Relaxed structures from a DFT study of ZnO (P63mc) with Hf on 2.08% of the Zn sites (8.8×10²⁰ cm⁻³); periodic array of neutral dopants, at the undoped r2SCAN lattice

They can include metastable forms, forms that only their symmetry keeps from distorting, and reference structures, such as a clean host or a free molecule. Many lattices were held, and may come from another functional.

A doped cell (1 Hf, 48 O and 47 Zn atoms), relaxed in r2SCAN on the undoped crystal's lattice:
96
Lattice="0 0 -10.4233 -9.7064 -5.604 0 -9.7064 5.604 0" pbc="T T T"
Zn -13.005 -3.657 -10.399
Zn -9.643 -3.657 -10.399
Zn -17.695 -0.919 -10.399
Zn -4.954 -0.919 -10.399
Zn -12.979 1.773 -10.399
Zn -9.67 1.773 -10.399
O -6.473 -3.737 -8.461
O -14.56 -0.934 -8.464
O -11.324 -0.932 -8.461
O -8.089 -0.934 -8.464
O -1.618 -0.934 -8.52
O -6.469 1.867 -8.461
O -9.718 -3.749 -8.444
O -4.836 -0.937 -8.444
O -12.936 1.885 -8.444
O -9.712 1.885 -8.444
O -3.224 1.855 -8.444
O -8.106 4.667 -8.444
Zn -8.079 -4.664 -7.81
Zn -12.943 -1.857 -7.823
Zn -9.706 -1.857 -7.823
Zn -6.481 -1.873 -7.823
Zn -14.569 0.928 -7.823
Zn -11.324 0.923 -7.81
Zn -8.079 0.928 -7.823
Zn -4.863 0.94 -7.81
Zn -6.461 3.731 -7.823
Zn -11.324 -4.609 -7.735
Zn -3.288 -1.898 -7.735
Zn -9.654 3.706 -7.735
O -12.941 -1.87 -5.853
O -9.707 -1.87 -5.853
O -6.469 -1.868 -5.853
O -14.559 0.936 -5.853
O -8.09 0.936 -5.853
O -6.473 3.736 -5.853
O -8.087 -4.669 -5.843
O -3.218 -1.858 -5.789
O -11.324 0.932 -5.843
O -4.855 0.935 -5.843
O -1.618 0.914 -5.789
O -9.724 3.746 -5.789
Zn -12.963 -3.722 -5.217
Zn -9.685 -3.722 -5.217
Zn -6.465 -3.733 -5.225
Zn -17.773 -0.923 -5.217
Zn -14.56 -0.934 -5.231
Zn -11.324 -0.94 -5.225
Zn -8.089 -0.934 -5.231
Zn -4.876 -0.923 -5.217
Zn -12.943 1.843 -5.217
Zn -9.705 1.843 -5.217
Zn -6.477 1.871 -5.225
Zn -1.618 -0.934 -5.117
O -14.56 -0.934 -3.256
O -8.089 -0.934 -3.256
O -12.957 -3.723 -3.233
O -9.692 -3.723 -3.233
O -6.471 -3.736 -3.248
O -17.777 -0.927 -3.233
O -11.324 -0.933 -3.248
O -4.872 -0.927 -3.233
O -12.945 1.849 -3.233
O -9.703 1.849 -3.233
O -6.47 1.868 -3.248
O -1.618 -0.934 -3.071
Zn -11.324 -4.597 -2.696
Zn -3.299 -1.905 -2.696
Zn -9.643 3.699 -2.696
Zn -8.077 -4.663 -2.618
Zn -16.157 -1.876 -2.628
Zn -6.492 -1.876 -2.628
Zn -12.945 -1.846 -2.628
Zn -9.703 -1.846 -2.628
Zn -14.577 0.92 -2.628
Zn -11.324 0.921 -2.618
Zn -8.071 0.92 -2.628
Zn -4.865 0.941 -2.618
O -11.324 -4.66 -0.618
O -8.116 -4.686 -0.633
O -6.485 -1.886 -0.648
O -3.244 -1.873 -0.618
O -12.934 -1.847 -0.648
O -9.715 -1.847 -0.648
O -14.582 0.931 -0.648
O -8.066 0.931 -0.648
O -4.825 0.918 -0.633
O -11.324 0.966 -0.633
O -9.697 3.731 -0.618
O -6.457 3.718 -0.648
Hf -1.618 -0.934 -0.062
Zn -6.486 -3.745 -0.007
Zn -14.56 -0.934 -0.011
Zn -11.324 -0.916 -0.007
Zn -8.089 -0.934 -0.011
Zn -6.455 1.859 -0.007
